Relaxed structures: In2Ga3P5

One point defect at a time was put into In2Ga3P5: P vacancy (next to 4 Ga); Ga vacancy (site 2 of 2); In vacancy. The perfect cell has 30 atoms. Its lattice was held, and the atoms relaxed.

In2Ga3P5 (I-4m2), relaxed in r2SCAN:
{"group": "I-4m2", "cell": {"a": 3.974, "c": 28.323}, "sites": [["Ga", "2a", 0, 0, 0], ["Ga", "4e", 0, 0, 0.4063], ["In", "4e", 0, 0, 0.1953], ["P", "2c", 0, 0.5, 0.25], ["P", "4f", 0, 0.5, 0.0468], ["P", "4f", 0, 0.5, 0.6401]]}

In2Ga3P5 (I-4m2), relaxed in PBEsol:
{"group": "I-4m2", "cell": {"a": 3.962, "c": 28.194}, "sites": [["Ga", "2b", 0, 0, 0.5], ["Ga", "4e", 0, 0, 0.0938], ["In", "4e", 0, 0, 0.3047], ["P", "2d", 0, 0.5, 0.75], ["P", "4f", 0, 0.5, 0.1402], ["P", "4f", 0, 0.5, 0.5469]]}

In2Ga3P5 (I-4m2), relaxed in r2SCAN+rVV10:
{"group": "I-4m2", "cell": {"a": 3.961, "c": 28.238}, "sites": [["Ga", "2b", 0, 0, 0.5], ["Ga", "4e", 0, 0, 0.0937], ["In", "4e", 0, 0, 0.3047], ["P", "2d", 0, 0.5, 0.75], ["P", "4f", 0, 0.5, 0.14], ["P", "4f", 0, 0.5, 0.5468]]}

A neutral P vacancy (next to 4 Ga) in In2Ga3P5 (I-4m2), 30-atom cell, relaxed in r2SCAN:
29
Lattice="3.9736 3.9736 0 7.9471 -3.9736 0 -1.9868 -1.9868 -14.1614" pbc="T T T"
Ga 0.046 0.046 -14.025
Ga 3.928 -0.046 -14.025
P 5.945 -3.957 -12.832
P 5.976 -0.017 -12.832
Ga 2.032 -1.928 -11.656
Ga 1.942 1.928 -11.656
Ga 5.96 -1.987 -11.481
P 0 -1.987 -10.344
P 3.953 -1.965 -10.224
P 7.968 -2.008 -10.224
In -0.01 -0.039 -8.682
In 3.984 0.039 -8.682
In 7.947 0 -8.659
P 5.965 -3.978 -7.097
P 1.987 0 -7.111
P 5.956 0.004 -7.097
In 1.985 -1.984 -5.53
In 5.96 -1.987 -5.531
In 1.988 1.984 -5.53
P 3.971 -1.985 -3.948
P 7.949 -1.988 -3.948
P 3.974 1.987 -3.935
Ga 0.024 0.01 -2.604
Ga 3.949 -0.01 -2.604
Ga 7.947 0 -2.624
P 5.939 0.011 -1.292
P 9.955 -0.011 -1.292
P 1.987 0 -1.194
Ga 5.96 -1.987 -0.013

A neutral P vacancy (next to 4 Ga) in In2Ga3P5 (I-4m2), 30-atom cell, relaxed in PBEsol:
29
Lattice="3.9621 3.9621 0 7.9242 -3.9621 0 -1.981 -1.981 -14.0969" pbc="T T T"
Ga 0.072 0.018 -13.942
Ga 3.89 -0.018 -13.942
P 5.935 -3.954 -12.769
P 5.951 -0.008 -12.769
Ga 1.996 -1.888 -11.625
Ga 1.966 1.888 -11.625
Ga 5.943 -1.981 -11.426
P 0 -1.981 -10.283
P 3.925 -1.952 -10.194
P 7.962 -2.01 -10.194
In -0.012 -0.033 -8.639
In 3.974 0.033 -8.639
In 7.924 0 -8.641
P 5.94 -3.963 -7.07
P 1.981 0 -7.075
P 5.946 0.001 -7.07
In 1.983 -1.981 -5.506
In 5.943 -1.981 -5.509
In 9.904 -1.981 -5.506
P 3.963 -1.985 -3.928
P 7.923 -1.977 -3.928
P 3.962 1.981 -3.922
Ga 0.021 0.012 -2.595
Ga 3.941 -0.012 -2.595
Ga 7.924 0 -2.594
P 5.914 0.024 -1.268
P 9.934 -0.024 -1.268
P 1.981 0 -1.198
Ga 5.943 -1.981 -0.008

A neutral P vacancy (next to 4 Ga) in In2Ga3P5 (I-4m2), 30-atom cell, relaxed in r2SCAN+rVV10:
29
Lattice="3.9608 3.9608 0 7.9216 -3.9608 0 -1.9804 -1.9804 -14.119" pbc="T T T"
Ga 7.987 -3.89 -13.953
Ga 3.895 -0.071 -13.953
P 5.922 -3.939 -12.793
P 5.961 -0.022 -12.793
Ga 2.053 -1.902 -11.654
Ga 1.908 1.902 -11.654
Ga 5.941 -1.98 -11.436
P 0 -1.98 -10.356
P 3.939 -1.958 -10.19
P 7.944 -2.003 -10.19
In -0.013 -0.054 -8.67
In 3.974 0.054 -8.67
In 7.922 0 -8.631
P 5.949 -3.966 -7.077
P 1.98 0 -7.098
P 5.933 0.005 -7.077
In 1.979 -1.976 -5.513
In 5.941 -1.98 -5.514
In 1.982 1.976 -5.513
P 3.958 -1.978 -3.933
P 7.925 -1.983 -3.933
P 3.961 1.98 -3.915
Ga 0.034 0.013 -2.584
Ga 3.927 -0.013 -2.584
Ga 7.922 0 -2.615
P 5.919 0.011 -1.29
P 9.925 -0.011 -1.29
P 1.98 0 -1.153
Ga 5.941 -1.98 -0.021

A neutral Ga vacancy (site 2 of 2) in In2Ga3P5 (I-4m2), 30-atom cell, spin-polarized, relaxed in r2SCAN:
{"group": "F222", "cell": {"a": 5.619, "b": 16.858, "c": 28.323}, "sites": [["Ga", "8f", 0, 0.167, 0], ["Ga", "8g", 0, 0, 0.0916], ["Ga", "16k", 0.0011, 0.1657, 0.5928], ["In", "8g", 0, 0, 0.3051], ["In", "16k", 0.0003, 0.1666, 0.8051], ["P", "4d", 0.25, 0.25, 0.75], ["P", "8h", 0.25, 0.25, 0.1394], ["P", "8h", 0.25, 0.25, 0.5469], ["P", "8i", 0.25, 0.0835, 0.25], ["P", "16k", 0.2468, 0.085, 0.0462], ["P", "16k", 0.2487, 0.083, 0.8605]]}

A neutral Ga vacancy (site 2 of 2) in In2Ga3P5 (I-4m2), 30-atom cell, spin-polarized, relaxed in PBEsol (doubtful):
{"group": "F222", "cell": {"a": 5.603, "b": 16.81, "c": 28.194}, "sites": [["Ga", "8h", 0.25, 0.25, 0.6619], ["Ga", "8i", 0.25, 0.0836, 0.75], ["Ga", "16k", 0.2471, 0.0863, 0.1589], ["In", "8h", 0.25, 0.25, 0.0557], ["In", "16k", 0.2493, 0.0833, 0.5559], ["P", "4b", 0, 0, 0.5], ["P", "8f", 0, 0.1663, 0], ["P", "8g", 0, 0, 0.1118], ["P", "8g", 0, 0, 0.297], ["P", "16k", 0.003, 0.1676, 0.6119], ["P", "16k", 0.0097, 0.1687, 0.2086]]}

A neutral Ga vacancy (site 2 of 2) in In2Ga3P5 (I-4m2), 30-atom cell, spin-polarized, relaxed in r2SCAN+rVV10:
{"group": "F222", "cell": {"a": 5.601, "b": 16.804, "c": 28.238}, "sites": [["Ga", "8h", 0.25, 0.25, 0.6591], ["Ga", "8i", 0.25, 0.0835, 0.75], ["Ga", "16k", 0.2493, 0.0848, 0.3424], ["In", "8h", 0.25, 0.25, 0.0552], ["In", "16k", 0.2497, 0.0833, 0.5553], ["P", "4b", 0, 0, 0.5], ["P", "8f", 0, 0.1664, 0], ["P", "8g", 0, 0, 0.111], ["P", "8g", 0, 0, 0.2969], ["P", "16k", 0.0005, 0.1662, 0.2048], ["P", "16k", 0.0019, 0.1671, 0.6108]]}

A neutral In vacancy in In2Ga3P5 (I-4m2), 30-atom cell, relaxed in r2SCAN:
29
Lattice="3.9736 3.9736 0 7.9471 -3.9736 0 -1.9868 -1.9868 -14.1614" pbc="T T T"
Ga 3.98 -3.977 -14.146
Ga 7.941 -3.97 -14.146
Ga 3.974 0 -14.144
P 5.96 -3.974 -12.801
P 1.969 0.006 -12.826
P 5.978 -0.006 -12.826
Ga 1.987 -1.987 -11.469
Ga 5.933 -1.973 -11.449
Ga 2.014 1.973 -11.449
P 3.952 -1.785 -10.151
P 3.995 1.785 -10.151
P 7.947 -1.987 -10.142
In 0.145 -0.124 -8.605
In 7.802 0.124 -8.605
P 2.299 -0.023 -7.162
P 5.648 0.023 -7.162
P 5.96 -3.974 -7.107
In 1.987 -1.987 -5.596
In 5.945 -1.929 -5.591
In 2.002 1.929 -5.591
P 3.972 -2.003 -3.975
P 7.947 -1.987 -3.998
P 3.975 2.003 -3.975
Ga 7.941 -3.969 -2.665
Ga 3.974 0 -2.67
Ga 7.953 -0.005 -2.665
P 1.982 0.006 -1.322
P 5.965 -0.006 -1.322
P 9.934 0 -1.321

A neutral In vacancy in In2Ga3P5 (I-4m2), 30-atom cell, relaxed in PBEsol:
29
Lattice="3.9621 3.9621 0 7.9242 -3.9621 0 -1.981 -1.981 -14.0969" pbc="T T T"
Ga 3.968 -3.971 -14.065
Ga 7.918 -3.954 -14.065
Ga 3.962 0 -14.069
P 5.943 -3.962 -12.713
P 1.964 0.003 -12.741
P 5.96 -0.003 -12.741
Ga 1.981 -1.981 -11.369
Ga 5.891 -1.967 -11.356
Ga 2.033 1.967 -11.356
P 7.924 -1.981 -10.079
P 3.928 -1.704 -10.027
P 3.996 1.704 -10.027
In 0.175 -0.129 -8.567
In 7.749 0.129 -8.567
P 2.451 -0.038 -7.204
P 5.473 0.038 -7.204
P 5.943 -3.962 -7.091
In 1.981 -1.981 -5.616
In 5.907 -1.895 -5.604
In 2.018 1.895 -5.604
P 3.95 -2.005 -3.978
P 7.924 -1.981 -4.027
P 3.974 2.005 -3.978
Ga 7.915 -3.947 -2.669
Ga 3.962 0 -2.672
Ga 7.934 -0.015 -2.669
P 1.974 0.011 -1.317
P 5.95 -0.011 -1.317
P 9.905 0 -1.316

A neutral In vacancy in In2Ga3P5 (I-4m2), 30-atom cell, relaxed in r2SCAN+rVV10:
29
Lattice="3.9608 3.9608 0 7.9216 -3.9608 0 -1.9804 -1.9804 -14.119" pbc="T T T"
Ga 3.968 -3.966 -14.099
Ga 7.914 -3.956 -14.099
Ga 3.961 0 -14.098
P 5.941 -3.961 -12.752
P 1.961 0.004 -12.782
P 5.96 -0.004 -12.782
Ga 1.98 -1.98 -11.423
Ga 5.909 -1.965 -11.403
Ga 2.013 1.965 -11.403
P 7.922 -1.98 -10.105
P 3.937 -1.749 -10.1
P 3.985 1.749 -10.1
In 0.157 -0.13 -8.58
In 7.765 0.13 -8.58
P 2.344 -0.026 -7.165
P 5.578 0.026 -7.165
P 5.941 -3.961 -7.092
In 1.98 -1.98 -5.592
In 5.921 -1.915 -5.585
In 2.001 1.915 -5.585
P 3.956 -1.999 -3.968
P 7.922 -1.98 -3.997
P 3.966 1.999 -3.968
Ga 7.914 -3.953 -2.661
Ga 3.961 0 -2.665
Ga 7.929 -0.007 -2.661
P 1.975 0.007 -1.318
P 5.947 -0.007 -1.318
P 9.902 0 -1.317
